Relaxed structures: SrHfP2O8

In SrHfP2O8, every P atom was replaced by N or Sb. Each began in the structure of SrHfP2O8, and the atoms and the lattice relaxed within its symmetry.

SrHfP2O8 (P-3), unstable to distortion according to a learned potential, relaxed in PBEsol (VASP):
{"group": "P-3", "cell": {"a": 5.223, "c": 7.019}, "sites": [["Hf", "1b", 0, 0, 0.5], ["O", "2d", "1/3", "2/3", 0.0201], ["O", "6g", 0.1678, 0.3471, 0.3155], ["P", "2d", "1/3", "2/3", 0.235], ["Sr", "1a", 0, 0, 0]]}

SrHfSb2O8 (P-3m1), unstable to distortion according to a learned potential, relaxed in PBEsol (VASP):
{"group": "P-3m1", "cell": {"a": 5.785, "c": 6.932}, "sites": [["Hf", "1b", 0, 0, 0.5], ["O", "2d", "1/3", "2/3", 0.9494], ["O", "6i", 0.1559, 0.3117, 0.3103], ["Sb", "2d", "1/3", "2/3", 0.2175], ["Sr", "1a", 0, 0, 0]]}

SrHfSb2O8 (P-3), held on the lattice of SrHfP2O8, relaxed in PBEsol (VASP):
{"group": "P-3", "cell": {"a": 5.224, "c": 7.017}, "sites": [["Hf", "1b", 0, 0, 0.5], ["O", "2d", "1/3", "2/3", 0.9725], ["O", "6g", 0.01, 0.3073, 0.3197], ["Sb", "2d", "1/3", "2/3", 0.2366], ["Sr", "1a", 0, 0, 0]]}
